Relaxed structures: TiNiGe

The outermost plane of Ge on both faces of a (110) film of TiNiGe was replaced by Si or Sn. The film has 12 atoms in its cell. They relaxed, at the in-plane lattice that an earlier step gave it.

A (110) film of TiNiGe, about 8 Å thick (on the ordered crystal's own axes), relaxed in PBEsol:
12
Lattice="5.5923 0 0 0 3.9544 0 0 0 18.9318" pbc="T T F"
Ti 2.783 1.977 6.546
Ge 5.523 1.977 6.526
Ni 4.189 0 6.584
Ti 0.03 0 8.472
Ge 2.813 0 8.483
Ni 1.44 1.977 8.469
Ge 0.017 1.977 10.449
Ni 4.236 0 10.463
Ti 2.827 1.977 10.459
Ni 1.392 1.977 12.348
Ge 2.726 0 12.406
Ti 5.579 0 12.386

A (110) film of TiNiGe, about 8 Å thick (on the ordered crystal's own axes), with Si for the outermost Ge, relaxed in PBEsol:
12
Lattice="5.5923 0 0 0 3.9544 0 0 0 18.874" pbc="T T F"
Ti 2.803 1.977 6.505
Ni 4.234 0 6.569
Si 5.456 1.977 6.62
Ge 2.819 0 8.44
Ni 1.425 1.977 8.409
Ti 0.041 0 8.468
Ge 0.022 1.977 10.434
Ti 2.837 1.977 10.406
Ni 4.221 0 10.465
Si 2.66 0 12.254
Ni 1.438 1.977 12.305
Ti 0.007 0 12.369

A (110) film of TiNiGe, about 8 Å thick (on the ordered crystal's own axes), with Sn for the outermost Ge, relaxed in PBEsol:
12
Lattice="5.5923 0 0 0 3.9544 0 0 0 18.874" pbc="T T F"
Sn 0.143 1.977 6.042
Ni 4.146 0 6.542
Ti 2.838 1.977 6.575
Ti 5.532 0 8.433
Ge 2.737 0 8.471
Ni 1.38 1.977 8.45
Ni 4.176 0 10.424
Ti 2.736 1.977 10.441
Ge 5.534 1.977 10.403
Ti 0.042 0 12.299
Ni 1.35 1.977 12.332
Sn 2.94 0 12.832
